Relaxed structures: Si3GeSn2

One point defect at a time was put into Si3GeSn2: Sn vacancy (next to 2 Si and 2 Sn); Si interstitial. The perfect cell has 30 atoms. Its lattice was held, and the atoms relaxed.

Si3GeSn2 (Imm2), relaxed in PBE (VASP):
{"group": "Imm2", "cell": {"a": 4.126, "b": 4.172, "c": 17.865}, "sites": [["Ge", "2a", 0, 0, 0.5156], ["Si", "2a", 0, 0, 0.1624], ["Si", "2b", 0, 0.5, 0.0911], ["Si", "2b", 0, 0.5, 0.7345], ["Sn", "2a", 0, 0, 0.821], ["Sn", "2b", 0, 0.5, 0.4254]]}

A neutral Sn vacancy (next to 2 Si and 2 Sn) in Si3GeSn2 (Imm2), 30-atom cell, relaxed in PBE (VASP):
29
Lattice="-8.2517 4.1723 0 -4.1258 -8.3446 0 6.1888 2.0862 8.9325" pbc="T T T"
Ge -10.252 -2.061 0.235
Ge -6.251 2.061 0.235
Ge -6.189 -6.258 0.273
Ge -2.064 -2.16 0.286
Ge -6.188 -2.013 0.286
Si -4.06 -6.235 1.578
Si -4.126 -2.086 1.645
Si -4.191 2.062 1.578
Si -8.225 -2.13 1.666
Si -8.278 2.13 1.666
Si -8.248 -4.241 2.928
Si -4.16 -4.197 2.921
Si -8.252 0 2.946
Si -4.091 0.025 2.921
Si -0.003 0.068 2.928
Si -6.202 -4.682 4.204
Si -2.093 -4.057 4.222
Si -6.158 -0.115 4.222
Si 2.063 0 4.224
Si -2.049 0.51 4.204
Sn -6.269 -2.387 5.697
Sn -1.983 -1.786 5.697
Sn -5.911 2.027 5.782
Sn 1.786 2.145 5.782
Sn -3.564 2.082 7.514
Sn -0.562 2.09 7.514
Sn -4.126 -2.086 7.552
Sn 0.145 -2.043 7.607
Sn 3.981 2.043 7.607

A neutral Si interstitial in Si3GeSn2 (Imm2), 30-atom cell, relaxed in PBE (VASP):
31
Lattice="-8.2517 4.1723 0 -4.1258 -8.3446 0 6.1888 2.0862 8.9325" pbc="T T T"
Ge -6.621 -6.466 0.044
Ge -9.807 -1.795 0.095
Ge -2.059 -2.156 0.213
Ge -5.976 -2.108 0.292
Ge -6.337 1.991 0.38
Si -4.617 -7.33 0.968
Si -7.987 -2.106 1.591
Si -4.006 -1.949 1.638
Si -8.368 1.726 1.665
Si -4.279 2.059 1.65
Si -3.111 -5.857 1.921
Si -8.304 -4.142 2.798
Si -0.344 -0.412 2.826
Si -3.972 -3.927 2.965
Si -8.283 -0.195 3.021
Si -4.206 0.044 2.955
Si 1.742 0.69 3.421
Si -6.153 -4.145 4.061
Si -6.236 0.073 4.247
Si -2.217 -0.058 4.283
Si -2.045 -4.008 4.387
Sn 1.768 -1.696 5.337
Sn 1.781 2.067 5.604
Sn -6.121 -2.082 5.667
Sn -2.191 2.151 5.651
Sn -2.255 -1.994 6.055
Sn 3.95 1.883 7.342
Sn -4.467 2.159 7.377
Sn -0.166 2.049 7.626
Sn 0.117 -2.162 7.675
Sn -4.752 -1.941 8.18
